Relaxed structures: Ru3Rh

Biaxial strain was applied to Ru3Rh in the (0001) plane. Positive strain is tensile. The atoms and the rest of the lattice relaxed, so that the only stress is the imposed one.

Ru3Rh (P-6m2), relaxed in PBE (our DFT code):
{"group": "P-6m2", "cell": {"a": 2.722, "c": 8.628}, "sites": [["Rh", "1b", 0, 0, 0.5], ["Ru", "1a", 0, 0, 0], ["Ru", "2h", "1/3", "2/3", 0.2446]]}

Ru3Rh (P-6m2), -0.5% biaxial strain in the (0001) plane, relaxed in PBE (our DFT code):
{"group": "P-6m2", "cell": {"a": 2.709, "c": 8.655}, "sites": [["Rh", "1b", 0, 0, 0.5], ["Ru", "1a", 0, 0, 0], ["Ru", "2h", "1/3", "2/3", 0.2445]]}

Ru3Rh (P-6m2), -0.5% biaxial strain in the (0001) plane, relaxed in PBEsol (VASP):
{"group": "P-6m2", "cell": {"a": 2.672, "c": 8.537}, "sites": [["Rh", "1b", 0, 0, 0.5], ["Ru", "1a", 0, 0, 0], ["Ru", "2h", "1/3", "2/3", 0.2447]]}

Ru3Rh (P-6m2), -1% biaxial strain in the (0001) plane, relaxed in PBE (our DFT code):
{"group": "P-6m2", "cell": {"a": 2.695, "c": 8.681}, "sites": [["Rh", "1b", 0, 0, 0.5], ["Ru", "1a", 0, 0, 0], ["Ru", "2h", "1/3", "2/3", 0.2444]]}

Ru3Rh (P-6m2), -1% biaxial strain in the (0001) plane, relaxed in PBEsol (VASP):
{"group": "P-6m2", "cell": {"a": 2.658, "c": 8.565}, "sites": [["Rh", "1b", 0, 0, 0.5], ["Ru", "1a", 0, 0, 0], ["Ru", "2h", "1/3", "2/3", 0.2447]]}

Ru3Rh (P-6m2), -1.5% biaxial strain in the (0001) plane, relaxed in PBE (our DFT code):
{"group": "P-6m2", "cell": {"a": 2.682, "c": 8.708}, "sites": [["Rh", "1b", 0, 0, 0.5], ["Ru", "1a", 0, 0, 0], ["Ru", "2h", "1/3", "2/3", 0.2443]]}

Ru3Rh (P-6m2), -1.5% biaxial strain in the (0001) plane, relaxed in PBEsol (VASP):
{"group": "P-6m2", "cell": {"a": 2.645, "c": 8.592}, "sites": [["Rh", "1b", 0, 0, 0.5], ["Ru", "1a", 0, 0, 0], ["Ru", "2h", "1/3", "2/3", 0.2446]]}

Ru3Rh (P-6m2), -1.5% biaxial strain in the (0001) plane, relaxed in r2SCAN (our DFT code):
{"group": "P-6m2", "cell": {"a": 2.663, "c": 8.646}, "sites": [["Rh", "1b", 0, 0, 0.5], ["Ru", "1a", 0, 0, 0], ["Ru", "2h", "1/3", "2/3", 0.2442]]}

Ru3Rh (P-6m2), -1.5% biaxial strain in the (0001) plane, other dimensions held, relaxed in PBE (our DFT code):
{"group": "P-6m2", "cell": {"a": 2.682, "c": 8.628}, "sites": [["Rh", "1b", 0, 0, 0.5], ["Ru", "1a", 0, 0, 0], ["Ru", "2h", "1/3", "2/3", 0.2448]]}

Ru3Rh (P-6m2), -1.5% biaxial strain in the (0001) plane, other dimensions held, relaxed in PBEsol (VASP):
{"group": "P-6m2", "cell": {"a": 2.645, "c": 8.51}, "sites": [["Rh", "1b", 0, 0, 0.5], ["Ru", "1a", 0, 0, 0], ["Ru", "2h", "1/3", "2/3", 0.245]]}
